Relaxed structures: MgHg3ZnTe5

Biaxial strain was applied to MgHg3ZnTe5 in the (100) plane. Positive strain is tensile. Indices refer to the conventional cell of the ordered crystal (Imm2). On the tetragonal axes of the simpler crystal in which Mg and Zn aren't told apart, (100) is of the type {100}. The atoms and the rest of the lattice relaxed, so that the only stress is the imposed one.

MgHg3ZnTe5 (Imm2), -1.5% biaxial strain in the (100) plane, relaxed in PBEsol (VASP):
{"group": "Imm2", "cell": {"a": 4.476, "b": 4.607, "c": 31.439}, "sites": [["Hg", "2b", 0, 0.5, 0.1032], ["Hg", "2b", 0, 0.5, 0.2949], ["Hg", "2b", 0, 0.5, 0.8987], ["Mg", "2b", 0, 0.5, 0.5011], ["Te", "2a", 0, 0, 0.0522], ["Te", "2a", 0, 0, 0.2439], ["Te", "2a", 0, 0, 0.4523], ["Te", "2a", 0, 0, 0.6566], ["Te", "2a", 0, 0, 0.8481], ["Zn", "2b", 0, 0.5, 0.6991]]}

MgHg3ZnTe5 (Imm2), -0.75% biaxial strain in the (100) plane, relaxed in PBEsol (VASP):
{"group": "Imm2", "cell": {"a": 4.51, "b": 4.574, "c": 31.679}, "sites": [["Hg", "2a", 0, 0, 0.1035], ["Hg", "2a", 0, 0, 0.2953], ["Hg", "2a", 0, 0, 0.899], ["Mg", "2a", 0, 0, 0.5014], ["Te", "2b", 0, 0.5, 0.052], ["Te", "2b", 0, 0.5, 0.2437], ["Te", "2b", 0, 0.5, 0.4519], ["Te", "2b", 0, 0.5, 0.6562], ["Te", "2b", 0, 0.5, 0.8478], ["Zn", "2a", 0, 0, 0.6994]]}

MgHg3ZnTe5 (Imm2), +0.75% biaxial strain in the (100) plane, relaxed in PBEsol (VASP):
{"group": "Imm2", "cell": {"a": 4.513, "b": 4.578, "c": 32.158}, "sites": [["Hg", "2b", 0, 0.5, 0.1005], ["Hg", "2b", 0, 0.5, 0.704], ["Hg", "2b", 0, 0.5, 0.8958], ["Mg", "2b", 0, 0.5, 0.4982], ["Te", "2a", 0, 0, 0.0489], ["Te", "2a", 0, 0, 0.2568], ["Te", "2a", 0, 0, 0.4485], ["Te", "2a", 0, 0, 0.6528], ["Te", "2a", 0, 0, 0.8444], ["Zn", "2b", 0, 0.5, 0.3001]]}

MgHg3ZnTe5 (Imm2), +1.5% biaxial strain in the (100) plane, relaxed in PBEsol (VASP):
{"group": "Imm2", "cell": {"a": 4.485, "b": 4.612, "c": 32.397}, "sites": [["Hg", "2b", 0, 0.5, 0.1002], ["Hg", "2b", 0, 0.5, 0.7037], ["Hg", "2b", 0, 0.5, 0.8955], ["Mg", "2b", 0, 0.5, 0.4979], ["Te", "2a", 0, 0, 0.0493], ["Te", "2a", 0, 0, 0.257], ["Te", "2a", 0, 0, 0.4487], ["Te", "2a", 0, 0, 0.6531], ["Te", "2a", 0, 0, 0.8447], ["Zn", "2b", 0, 0.5, 0.2999]]}

MgHg3ZnTe5 (Imm2), +1.5% biaxial strain in the (100) plane, other dimensions held, relaxed in PBEsol (VASP):
{"group": "Imm2", "cell": {"a": 4.543, "b": 4.612, "c": 32.397}, "sites": [["Hg", "2a", 0, 0, 0.1005], ["Hg", "2a", 0, 0, 0.704], ["Hg", "2a", 0, 0, 0.8958], ["Mg", "2a", 0, 0, 0.4982], ["Te", "2b", 0, 0.5, 0.0491], ["Te", "2b", 0, 0.5, 0.2567], ["Te", "2b", 0, 0.5, 0.4484], ["Te", "2b", 0, 0.5, 0.6529], ["Te", "2b", 0, 0.5, 0.8444], ["Zn", "2a", 0, 0, 0.3001]]}
